Relaxed structures: CsZnAs

Superlattices of CsZnAs and CsZnP were built with (0001) interfaces. Each has n planes of As and then n of P, and n was varied. Indices refer to the conventional cell of the ordered crystal (P63/mmc). Each stands free: its atoms and lattice relaxed, so the two kinds of layer share one in-plane lattice. The two pure crystals are given unstrained, in the same structure.

CsZnAs (P63/mmc), relaxed in PBEsol (VASP):
{"group": "P6_3/mmc", "cell": {"a": 4.23, "c": 11.571}, "sites": [["As", "2d", "1/3", "2/3", 0.75], ["Cs", "2a", 0, 0, 0], ["Zn", "2c", "1/3", "2/3", 0.25]]}

CsZnAs (P63/mmc), relaxed in SCAN+rVV10 (VASP):
{"group": "P6_3/mmc", "cell": {"a": 4.224, "c": 11.701}, "sites": [["As", "2d", "1/3", "2/3", 0.75], ["Cs", "2a", 0, 0, 0], ["Zn", "2c", "1/3", "2/3", 0.25]]}

Cs2Zn2AsP (P-6m2), 1 + 1 superlattice, relaxed in r2SCAN (GPAW):
{"group": "P-6m2", "cell": {"a": 4.167, "c": 11.757}, "sites": [["As", "1c", "1/3", "2/3", 0], ["Cs", "2g", 0, 0, 0.2527], ["P", "1f", "2/3", "1/3", 0.5], ["Zn", "1d", "1/3", "2/3", 0.5], ["Zn", "1e", "2/3", "1/3", 0]]}

Cs2Zn2AsP (P-6m2), 1 + 1 superlattice, relaxed in SCAN+rVV10 (VASP):
{"group": "P-6m2", "cell": {"a": 4.151, "c": 11.66}, "sites": [["As", "1c", "1/3", "2/3", 0], ["Cs", "2g", 0, 0, 0.2529], ["P", "1f", "2/3", "1/3", 0.5], ["Zn", "1d", "1/3", "2/3", 0.5], ["Zn", "1e", "2/3", "1/3", 0]]}

CsZnP (P63/mmc), relaxed in PBEsol (VASP):
{"group": "P6_3/mmc", "cell": {"a": 4.073, "c": 11.449}, "sites": [["Cs", "2a", 0, 0, 0], ["P", "2d", "1/3", "2/3", 0.75], ["Zn", "2c", "1/3", "2/3", 0.25]]}

CsZnP (P63/mmc), relaxed in SCAN+rVV10 (VASP):
{"group": "P6_3/mmc", "cell": {"a": 4.069, "c": 11.591}, "sites": [["Cs", "2a", 0, 0, 0], ["P", "2d", "1/3", "2/3", 0.75], ["Zn", "2c", "1/3", "2/3", 0.25]]}
